Computed properties of Ge2Sb4S3Te5 (Pm)

The starting structure is that of GeSb2Te4 (R3m), with 3/8 of the Te replaced by S in one ordered arrangement.

rev-vdW-DF2: plane-wave DFT (VASP), gave the structure

Computing times, on virtual CPUs of a shared server
Method | k-points | One run
rev-vdW-DF2 (VASP) | 4×6×2 | 4.2 min on 6 CPUs
One run is the wall time to compute the 14-atom cell from scratch, at fixed geometry with those k-points, plus any analysis of its bands, orbitals and charges, which differs between methods.

Spin-orbit coupling is left out of the properties listed below, though the crystal holds Te. The formation energy's elemental references include the S8 molecule.

Monoclinic, Pm (No. 6), with a = 6.986 Å, b = 4.129 Å, c = 14.043 Å, β = 102.0°
S 1a (0.870, 0, 0.6340), 1a (0.716, 0, 0.1068), 1a (0.289, 0, 0.8850)
Ge 1a (0.575, 0, 0.7050), 1b (0.060, 1/2, 0.7146)
Sb 1a (0.453, 0, 0.2994), 1a (0.996, 0, 0.9974), 1b (0.901, 1/2, 0.2559), 1b (0.490, 1/2, 0.9852)
Te 1a (0.115, 0, 0.3916), 1b (0.354, 1/2, 0.5948), 1b (0.671, 1/2, 0.4278), 1b (0.228, 1/2, 0.1426), 1b (0.782, 1/2, 0.8600)

Property | rev-vdW-DF2
Band gap (eV) | 0.03
Formation energy (eV/atom) | −0.164
Volume per atom (Å³) | 28.30